Trigonal V2CuCS2 from first principles

V2CuCS2 was built from Nb2CuCS2 (P3m1) by replacing Nb by V.

How was it computed?
Structure relaxed by r2SCAN in our DFT code. Relaxed separately: PBEsol (our DFT code).

Computing times, on virtual CPUs of a shared AMD EPYC server
Method | k-points | One run
r2SCAN (our DFT code) | 13×13×4 | 46 s on 1 CPU
PBEsol (our DFT code) | 13×13×4 | 32 s on 1 CPU
TPSS (VASP) | 13×13×4 | not given
TM (VASP) | 13×13×4 | not given
HSE06 (our DFT code) | 11×11×3 | 83 s on 2 CPUs
HSE12s (our DFT code) | 11×11×3 | 82 s on 2 CPUs
PBEsol+DMFT (w2dynamics) | 16×16×6 | not given
One run is the wall time to compute the 6-atom cell from scratch, at fixed geometry with those k-points, plus any analysis of its bands, orbitals and charges, which differs between methods. DMFT's k-points and times are for primitive cells, which can have fewer atoms, and one run covers its bands and all the iterations of its loop.

The formation energy's elemental references include diamond-cubic C and the S8 molecule. The plasma energy is the unscreened one, from the bands' slopes on the Fermi surface, which was sampled on a fine grid of its own, and not on the k-mesh. It is not the plasmon's energy, which is shifted by transitions between bands. Among metals that have been measured, Drude fits to optical data mostly come within 10% of such values for simple and noble metals. They are up to about 40% lower for transition metals and their compounds, and lower still for strongly correlated ones. The mean over directions is a root mean square, and can be far from the value in any one direction: here the values in the basal plane and along c differ by a factor of up to 2.1. The resistivity is only the part that phonons cause in a perfect, ordered crystal, by the Boltzmann equation with harmonic phonons and no thermal expansion. In tests, half of 74 compounds measured 1.1 to 2 times r2SCAN's value, or 1.2 to 2.1 times PBEsol's, in part from their defects. A quarter measured more, carbides often several times as much, and a few about a third less than was computed. With a mean free path under about 3 nm a real metal's resistivity begins to saturate. That is left out, and may be why PBEsol puts titanium's and vanadium's about 25% high. Vanadium's is 60% high in r2SCAN, which makes its coupling too strong. The mean over directions is the inverse of the mean conductivity, and is near a polycrystal's value.

Where are the atoms?
{"space_group": "P3m1 (No. 156)", "abc_angstrom": [3.171, 3.171, 8.753], "angles": [90, 90, 120], "sites": [["C", "1c", 0.6667, 0.3333, 0.4529], ["S", "1a", 0, 0, 0.7455], ["S", "1b", 0.3333, 0.6667, 0.1555], ["Cu", "1a", 0, 0, 0.994], ["V", "1a", 0, 0, 0.3401], ["V", "1b", 0.3333, 0.6667, 0.5719]]}

What is known of its stability?
At 0 K, r2SCAN finds no imaginary vibration in a supercell of 192 atoms, though the machine-learned potential PET-OMAD-S finds a vibration that is very soft or unstable.

What does the calculation predict?
Property | Method and value
Formation energy (eV/atom) | r2SCAN gives −0.725, PBEsol gives −0.685
Volume per atom (Å³) | r2SCAN gives 12.71, PBEsol gives 12.33
Resistivity from phonons at 300 K (mean over directions), in μΩ cm | PBEsol gives 107.5
Drude plasma energy (mean over directions), in eV | r2SCAN gives 3.09, PBEsol gives 3.28

It has no band gap in r2SCAN, and the states at the Fermi level are mainly V d. It has none in HSE06 or HSE12s either. Dynamical mean-field theory (PBEsol+DMFT in w2dynamics; U = 4.9 eV and J = 0.64 eV on V d; a static U of 3 eV on S p) describes the paramagnet at 600 K. Such results depend on U and J, and some true Mott insulators stay metals. The paramagnet is a Fermi liquid. It has a mass enhancement of 1.2 and no large unscreened d moment.